Crystal record: RbCd3CoF9 (Cc)

The starting structure is that of KBe3ZnF9 (P-6c2), with Zn replaced by Co, Be replaced by Cd, and K replaced by Rb.

VASP relaxed the atoms and the lattice in PBE+U, with PBE PAW potentials (F, Co, Rb_sv, Cd), a 520 eV cutoff, Gaussian smearing of 0.05 eV, U = 3.32 eV on Co d and 4×4×2 k-points along the computed cell's own vectors. r2SCAN was run once at that geometry, with no U, from the same starting spins. The spins are collinear and spin–orbit coupling is left out, so no moment has an orbital part. An atom's moment is the part within a sphere round it, so the atoms' moments needn't add up to the cell's. In a test, such moments on V to Ni lay typically 0.2 to 0.4 μB from measured ordered moments. In a test, a search of spin orders like the one below ended with antiparallel spins for three in four known antiferromagnets, and with parallel ones for seven in eight ferromagnets.

Computing times, on virtual CPUs of a shared Intel Xeon server
Method | k-points | Work | Runs | Total CPU time
PBE+U (VASP) | 4×4×2 | 1 cell of 28 atoms, relaxed | 10 | 21 h
r2SCAN (VASP) | 4×4×2 | 1 cell of 28 atoms, fixed geometry | 1 | 30 h
A total includes any relaxation, mostly from another method's geometry, and further runs for band edges, spin states, other properties or references, whose cells and meshes can differ.

The atoms moved far, or the cell changed much in shape, as it relaxed. So its bonds may not be those of the starting structure. The PBE+U formation energy is against the pure elements, each relaxed by the same method but with no U on Co. It includes the fitted corrections of Wang et al. (2021) that the Materials Project uses: −0.462 eV for each F and −1.638 eV for each Co. In a test on known compounds, such values lay typically 0.05 eV per atom from measured enthalpies, and over 0.18 in one case of ten. It doesn't show whether the crystal is stable against other compounds.

Property | Method and value
Net spin moment of the 28-atom cell | PBE+U gives 6.00 μB, r2SCAN gives 6.00 μB
Formation energy | PBE+U gives −2.445 eV/atom
Volume | PBE+U gives 18.99 Å³ per atom

In PBE+U the state given has parallel spins, and a gap at the computed k-points. Its spins started with sizes of 4 μB on Co. The crystal was first relaxed from a start with parallel spins, and one other pattern of signs was then tried at that geometry. The first state was taken further. The other had antiparallel spins that cancel, and lay 5 meV per atom of Co above it. So small a difference leaves the true order open. While the symmetry was kept, the lowest of these states had partly filled d levels and no gap. So it was relaxed again with no symmetry, which lets the d orbitals fill otherwise. That lowered it by 64 meV per atom, and gave the structure and values here. The orders weren't compared again. Any distortions of under 0.02 Å were then averaged out. The crystal started in the space group P-6c2 and ended in Cc. That change may belong to this one state at 0 K, and need not be seen in a sample.

The crystal is monoclinic, Cc (No. 9), with a = 11.796 Å, b = 6.833 Å, c = 13.198 Å, β = 90.4°. These and the sites are of the conventional cell, and the computed one has 28 atoms.

Element | Site | Position | Spin moment in PBE+U (μB) | Spin moment in r2SCAN (μB)
F | 4a | 0.1714, 0.7464, 0.0902 | 0.02 | 0.03
F | 4a | 0.0420, 0.3844, 0.0919 | 0.02 | 0.03
F | 4a | 0.2876, 0.3674, 0.0904 | 0.02 | 0.03
F | 4a | 0.0405, 0.3823, 0.4090 | 0.02 | 0.03
F | 4a | 0.3511, 0.6903, 0.2489 | 0.00 | 0.00
F | 4a | 0.1712, 0.1251, 0.2498 | 0.00 | 0.00
F | 4a | 0.4786, 0.1778, 0.2498 | 0.00 | 0.00
F | 4a | 0.1723, 0.7453, 0.4080 | 0.02 | 0.03
F | 4a | 0.2869, 0.3696, 0.4074 | 0.02 | 0.03
Co | 4a | 0.1668, 0.4999, 0.4994 | 2.80 | 2.78
Rb | 4a | 0.3332, 0.0006, 0.4994 | 0.00 | 0.00
Cd | 4a | 0.0194, 0.3372, 0.2501 | 0.00 | 0.00
Cd | 4a | 0.3211, 0.3569, 0.2492 | 0.00 | 0.00
Cd | 4a | 0.1605, 0.2001, 0.7490 | 0.00 | 0.00